Relaxed structures: Ga2Se3

In Ga2Se3, a fraction x of the Ga atoms was replaced by Al. Every composition used one cell of 10 atoms with 4 of these sites, and the atoms and the lattice relaxed.

Ga2Se3 (I41md), relaxed in HSE06 (VASP):
{"group": "I4_1md", "cell": {"a": 7.125, "c": 11.176}, "sites": [["Ga", "8b", 0, 0.2328, 0.7502], ["Se", "4a", 0, 0, 0.3759], ["Se", "8b", 0, 0.248, 0.9667]]}

Ga2Se3 (I41md), relaxed in PBEsol (GPAW):
{"group": "I4_1md", "cell": {"a": 7.078, "c": 11.05}, "sites": [["Ga", "8b", 0, 0.2325, 0.7499], ["Se", "4a", 0, 0, 0.3706], ["Se", "8b", 0, 0.2429, 0.9697]]}

AlGa3Se6 (Cm), relaxed in HSE06 (VASP):
{"group": "Cm", "cell": {"a": 13.222, "b": 7.142, "c": 7.108, "beta": 122.24}, "sites": [["Al", "2a", 0.0003, 0, 0.229], ["Ga", "2a", 0.4988, 0.5, 0.7656], ["Ga", "4b", 0.2505, 0.267, 0.2512], ["Se", "2a", 0.1216, 0, 0.6187], ["Se", "2a", 0.282, 0.5, 0.5353], ["Se", "2a", 0.2855, 0.5, 0.0343], ["Se", "2a", 0.3744, 0, 0.3768], ["Se", "4b", 0.0335, 0.2512, 0.0342]]}

AlGa3Se6 (Cm), relaxed in PBEsol (GPAW):
{"group": "Cm", "cell": {"a": 13.056, "b": 7.085, "c": 7.05, "beta": 122.36}, "sites": [["Al", "2a", 0.0009, 0, 0.2298], ["Ga", "2a", 0.4988, 0.5, 0.7659], ["Ga", "4b", 0.2508, 0.2672, 0.2513], ["Se", "2a", 0.1275, 0, 0.6244], ["Se", "2a", 0.2785, 0.5, 0.5371], ["Se", "2a", 0.2827, 0.5, 0.0257], ["Se", "2a", 0.3802, 0, 0.3835], ["Se", "4b", 0.0303, 0.2566, 0.0308]]}

AlGaSe3 (Cc), relaxed in HSE06 (VASP):
{"group": "Cc", "cell": {"a": 10.06, "b": 10.052, "c": 7.491, "beta": 131.85}, "sites": [["Al", "4a", 0.2407, 0.0109, 0.5017], ["Ga", "4a", 0.0082, 0.2421, 0.499], ["Se", "4a", 0.0355, 0.0009, 0.0709], ["Se", "4a", 0.2838, 0.2513, 0.564], ["Se", "4a", 0.4972, 0.1223, 0.245]]}

AlGaSe3 (Cc), relaxed in PBEsol (GPAW):
{"group": "Cc", "cell": {"a": 9.988, "b": 9.972, "c": 7.407, "beta": 131.99}, "sites": [["Al", "4a", 0.2413, 0.0108, 0.5029], ["Ga", "4a", 0.0079, 0.2419, 0.4988], ["Se", "4a", 0.0034, 0.3783, 0.7565], ["Se", "4a", 0.0301, 0.0037, 0.0654], ["Se", "4a", 0.2825, 0.2541, 0.5569]]}

Al3GaSe6 (Cm), relaxed in HSE06 (VASP):
{"group": "Cm", "cell": {"a": 13.184, "b": 7.085, "c": 7.109, "beta": 122.44}, "sites": [["Al", "2a", 0.2516, 0, 0.9805], ["Al", "4b", 0.5, 0.2706, 0.0007], ["Ga", "2a", 0.2502, 0, 0.5164], ["Se", "2a", 0.0318, 0, 0.2845], ["Se", "2a", 0.0353, 0, 0.785], ["Se", "2a", 0.1204, 0.5, 0.123], ["Se", "2a", 0.3737, 0, 0.3707], ["Se", "4b", 0.2838, 0.2527, 0.7845]]}

Al3GaSe6 (Cm), relaxed in PBEsol (GPAW):
{"group": "Cm", "cell": {"a": 13.035, "b": 7.037, "c": 7.06, "beta": 122.54}, "sites": [["Al", "2a", 0.2522, 0, 0.9813], ["Al", "4b", 0.0001, 0.2296, 0.0008], ["Ga", "2a", 0.2501, 0, 0.5164], ["Se", "2a", 0.0284, 0, 0.2859], ["Se", "2a", 0.0328, 0, 0.7774], ["Se", "2a", 0.1258, 0.5, 0.1296], ["Se", "2a", 0.3794, 0, 0.3762], ["Se", "4b", 0.2808, 0.2577, 0.7812]]}
